Relaxed structures: Hf2NbTi2C5

In Hf2NbTi2C5, a fraction x of the Ti atoms was replaced by Ta. Every composition used one cell of 10 atoms with 2 of these sites, and the atoms and the lattice relaxed.

Hf2NbTi2C5 (Imm2), relaxed in PBE (CP2K):
{"group": "Imm2", "cell": {"a": 3.18, "b": 4.502, "c": 15.874}, "sites": [["C", "2b", 0, 0.5, 0.2049], ["C", "2b", 0, 0.5, 0.3956], ["C", "2b", 0, 0.5, 0.6034], ["C", "2b", 0, 0.5, 0.7977], ["C", "2b", 0, 0.5, 0.9979], ["Hf", "2a", 0, 0, 0.6032], ["Hf", "2a", 0, 0, 0.9998], ["Nb", "2a", 0, 0, 0.3961], ["Ti", "2a", 0, 0, 0.2027], ["Ti", "2a", 0, 0, 0.7987]]}

Hf2NbTaTiC5 (Imm2), relaxed in PBEsol (GPAW):
{"group": "Imm2", "cell": {"a": 3.168, "b": 4.493, "c": 15.864}, "sites": [["C", "2b", 0, 0.5, 0.2048], ["C", "2b", 0, 0.5, 0.3951], ["C", "2b", 0, 0.5, 0.6035], ["C", "2b", 0, 0.5, 0.7994], ["C", "2b", 0, 0.5, 0.9975], ["Hf", "2a", 0, 0, 0.6011], ["Hf", "2a", 0, 0, 0.9981], ["Nb", "2a", 0, 0, 0.3967], ["Ta", "2a", 0, 0, 0.2035], ["Ti", "2a", 0, 0, 0.8003]]}

Hf2NbTaTiC5 (Imm2), relaxed in PBE (CP2K):
{"group": "Imm2", "cell": {"a": 3.19, "b": 4.518, "c": 15.967}, "sites": [["C", "2b", 0, 0.5, 0.2041], ["C", "2b", 0, 0.5, 0.3959], ["C", "2b", 0, 0.5, 0.6034], ["C", "2b", 0, 0.5, 0.7982], ["C", "2b", 0, 0.5, 0.9987], ["Hf", "2a", 0, 0, 0.6011], ["Hf", "2a", 0, 0, 0.9982], ["Nb", "2a", 0, 0, 0.3965], ["Ta", "2a", 0, 0, 0.2036], ["Ti", "2a", 0, 0, 0.8003]]}

Hf2NbTa2C5 (Imm2), relaxed in r2SCAN (VASP):
{"group": "Imm2", "cell": {"a": 3.206, "b": 4.526, "c": 16.033}, "sites": [["C", "2b", 0, 0.5, 0.2026], ["C", "2b", 0, 0.5, 0.3975], ["C", "2b", 0, 0.5, 0.6034], ["C", "2b", 0, 0.5, 0.7987], ["C", "2b", 0, 0.5, 0.9983], ["Hf", "2a", 0, 0, 0.6005], ["Hf", "2a", 0, 0, 0.9986], ["Nb", "2a", 0, 0, 0.3979], ["Ta", "2a", 0, 0, 0.2019], ["Ta", "2a", 0, 0, 0.8007]]}

Hf2NbTa2C5 (Imm2), relaxed in PBEsol (GPAW):
{"group": "Imm2", "cell": {"a": 3.188, "b": 4.506, "c": 15.96}, "sites": [["C", "2b", 0, 0.5, 0.2029], ["C", "2b", 0, 0.5, 0.3972], ["C", "2b", 0, 0.5, 0.6036], ["C", "2b", 0, 0.5, 0.7992], ["C", "2b", 0, 0.5, 0.9974], ["Hf", "2a", 0, 0, 0.6005], ["Hf", "2a", 0, 0, 0.9987], ["Nb", "2a", 0, 0, 0.3981], ["Ta", "2a", 0, 0, 0.2018], ["Ta", "2a", 0, 0, 0.8006]]}
